Relaxed structures: FeCoNi

A uniaxial stress strained FeCoNi along [0001]. Positive strain is tensile. The atoms and the rest of the lattice relaxed, so that the only stress is the imposed one.

FeCoNi (P3m1), -3% uniaxial strain along [0001], spin-polarized, relaxed in PBEsol (VASP):
{"group": "P3m1", "cell": {"a": 2.478, "c": 5.914}, "sites": [["Co", "1c", "2/3", "1/3", 0.3325], ["Fe", "1a", 0, 0, 0.667], ["Ni", "1b", "1/3", "2/3", 0.0005]]}

FeCoNi (P3m1), -1.5% uniaxial strain along [0001], spin-polarized, relaxed in PBEsol (VASP):
{"group": "P3m1", "cell": {"a": 2.467, "c": 6.006}, "sites": [["Co", "1c", "2/3", "1/3", 0.3317], ["Fe", "1a", 0, 0, 0.6675], ["Ni", "1b", "1/3", "2/3", 0.0008]]}

FeCoNi (P3m1), +1.5% uniaxial strain along [0001], spin-polarized, relaxed in PBEsol (VASP):
{"group": "P3m1", "cell": {"a": 2.449, "c": 6.189}, "sites": [["Co", "1c", "2/3", "1/3", 0.3307], ["Fe", "1a", 0, 0, 0.6681], ["Ni", "1b", "1/3", "2/3", 0.0011]]}

FeCoNi (P3m1), +3% uniaxial strain along [0001], spin-polarized, relaxed in PBEsol (VASP):
{"group": "P3m1", "cell": {"a": 2.442, "c": 6.28}, "sites": [["Co", "1c", "2/3", "1/3", 0.3304], ["Fe", "1a", 0, 0, 0.6684], ["Ni", "1b", "1/3", "2/3", 0.0013]]}

FeCoNi (P3m1), +3% uniaxial strain along [0001], other dimensions held, spin-polarized, relaxed in PBEsol (VASP):
{"group": "P3m1", "cell": {"a": 2.457, "c": 6.28}, "sites": [["Co", "1c", "2/3", "1/3", 0.3304], ["Fe", "1a", 0, 0, 0.6684], ["Ni", "1b", "1/3", "2/3", 0.0012]]}
